Relaxed structures: W3MoS8

One point defect at a time was put into W3MoS8: S vacancy (site 4 of 4); S-on-W antisite (site 2 of 3); Li interstitial. The perfect cell has 24 atoms. Its lattice was held, and the atoms relaxed.

A neutral S vacancy (site 4 of 4) in W3MoS8 (Pmm2), 24-atom cell, relaxed in PBE+D3(BJ):
23
Lattice="6.3061 0 0 -3.153 0 -5.4623 0 12.1308 0" pbc="T T T"
S -1.577 1.561 -4.552
S 1.577 1.562 -4.551
W -1.577 6.075 -4.552
W 1.577 6.072 -4.601
S -1.577 10.553 -4.552
S 1.577 10.553 -4.556
S 0.028 4.515 -3.624
S 3.125 4.515 -3.624
S -0.007 7.641 -3.645
S 3.16 7.641 -3.645
W 0 12.122 -3.636
W 3.153 12.122 -3.636
S 0.001 1.563 -1.822
S 3.152 1.563 -1.822
W -0.043 6.072 -1.795
W 3.196 6.072 -1.795
S -0.003 10.553 -1.82
S 3.156 10.553 -1.82
S 1.577 4.515 -0.943
S 4.73 4.478 -0.91
S 1.577 7.641 -0.902
Mo 1.577 12.121 -0.916
Mo 4.73 12.126 -0.916

A neutral S-on-W antisite (site 2 of 3) in W3MoS8 (Pmm2), 24-atom cell, relaxed in PBE+D3(BJ):
24
Lattice="6.3061 0 0 -3.153 0 -5.4623 0 12.1308 0" pbc="T T T"
S -1.626 1.557 -4.552
S 1.555 1.58 -4.592
W -1.617 6.07 -4.554
W 1.539 6.07 -4.551
S -1.626 10.583 -4.552
S 1.555 10.561 -4.592
W 3.152 0.005 -3.684
S -0.04 4.496 -3.643
S 3.114 4.493 -3.643
S -0.04 7.644 -3.643
S 3.114 7.648 -3.643
S 0.584 0.005 -3.272
S -0.068 1.572 -1.784
S 3.116 1.567 -1.82
W -0.037 6.07 -1.822
W 3.113 6.07 -1.822
S -0.068 10.569 -1.784
S 3.116 10.574 -1.82
Mo 1.518 0.005 -0.862
Mo 4.678 0.005 -0.912
S 1.537 4.493 -0.911
S 4.693 4.495 -0.91
S 1.537 7.648 -0.911
S 4.693 7.646 -0.91

A neutral Li interstitial in W3MoS8 (Pmm2), 24-atom cell, relaxed in PBE+D3(BJ):
25
Lattice="6.3061 0 0 -3.153 0 -5.4623 0 12.1308 0" pbc="T T T"
S -1.578 1.642 -4.551
S 1.578 1.642 -4.551
W -1.569 5.995 -4.549
W 1.569 5.995 -4.549
S -1.561 10.631 -4.541
S 1.561 10.631 -4.541
W 0 0.077 -3.638
W 3.153 0.069 -3.628
S 0 4.413 -3.641
S 3.153 4.417 -3.642
S 0 7.589 -3.642
S 3.153 7.571 -3.627
S 0 1.645 -1.819
S 3.153 1.647 -1.821
W 0 5.996 -1.829
W 3.153 5.991 -1.821
S 0 10.626 -1.841
S 3.153 10.606 -1.822
Mo 1.585 0.067 -0.917
Mo 4.721 0.067 -0.917
S 1.576 4.416 -0.911
S 4.73 4.416 -0.911
S 1.59 7.571 -0.919
S 4.716 7.571 -0.919
Li 0 9.116 -0.003
